Crystal record: CsRbMgI4 (Cmcm)

CsRbMgI4 was modelled from Cs2MgI4 (I4/mmm) by replacing 50% of the Cs by Rb in an ordered pattern, then rearranging the Rb and Cs atoms into a pattern of space group Cmcm.

Method
We optimised the atoms and lattice with plane-wave HSE06 in VASP, keeping the symmetry. For comparison we relaxed it with r2SCAN (VASP) and the machine-learned potential PET-MAD-S 1.6.

Computing times, on virtual CPUs of a shared Intel Xeon server
Method | k-points | One run
HSE06 (VASP) | 2×2×2 | not given
r2SCAN (VASP) | 3×3×3 | not given
r2SCAN+rVV10 (VASP) | 3×3×3 | not given
TASK (GPAW) | 3×3×3 | 3.8 min on 8 CPUs
B1WC (VASP) | 2×2×2 | not given
PET-MAD-S 1.6 | n/a | under 1 s on 1 CPU
One run is the wall time to compute the 14-atom cell from scratch, at fixed geometry with those k-points, plus any analysis of its bands, orbitals and charges, which differs between methods. Semilocal runs correct the energies, forces and stresses of HSE06 (VASP) for a coarse k-mesh, and a single run's time leaves them out.

Spin-orbit coupling is left out of the properties listed below, though the crystal holds I. The formation energy's elemental references include the I2 molecule. The HSE06 k-mesh is coarse, which can put its gap about 0.05 eV off.

Structure
data_CsRbMgI4
_symmetry_space_group_name_H-M 'Cmcm'
_symmetry_Int_Tables_number 63
_cell_length_a 8.307
_cell_length_b 18.61
_cell_length_c 8.309
_cell_angle_alpha 90
_cell_angle_beta 90
_cell_angle_gamma 90
loop_
_atom_site_label
_atom_site_fract_x
_atom_site_fract_y
_atom_site_fract_z
Mg1 0 0.2487 0.75
I1 0.25 0.25 0
I2 0 0.0925 0.75
I3 0 0.596 0.25
Rb1 0 0.1131 0.25
Cs1 0 0.3918 0.25

Mg has 6 I at 2.89 to 2.94 Å.

Properties
Property | HSE06 | r2SCAN | PET-MAD-S 1.6
Band gap (eV) | 3.57 | 3.22 | n/a
Formation energy (eV/atom) | −1.514 | −1.650 | −1.666
Volume per atom (Å³) | 45.88 | 45.44 | 45.36
Bulk modulus (GPa) | n/a | n/a | 12
Harmonic-mean electron mass (m_e) | n/a | 0.480 | n/a

In HSE06 the gap is direct in this ordered cell; the valence edge is mainly I p; the conduction edge is mainly Mg s and I s. TASK in the program GPAW disagrees on the harmonic-mean electron mass, giving 0.725 m_e. Local-orbital vdW-DF2 in the program SIESTA disagrees on the band gap, giving 2.22 eV.

Stability
At 0 K, PBEsol in the program VASP finds a vibration that is very soft or unstable.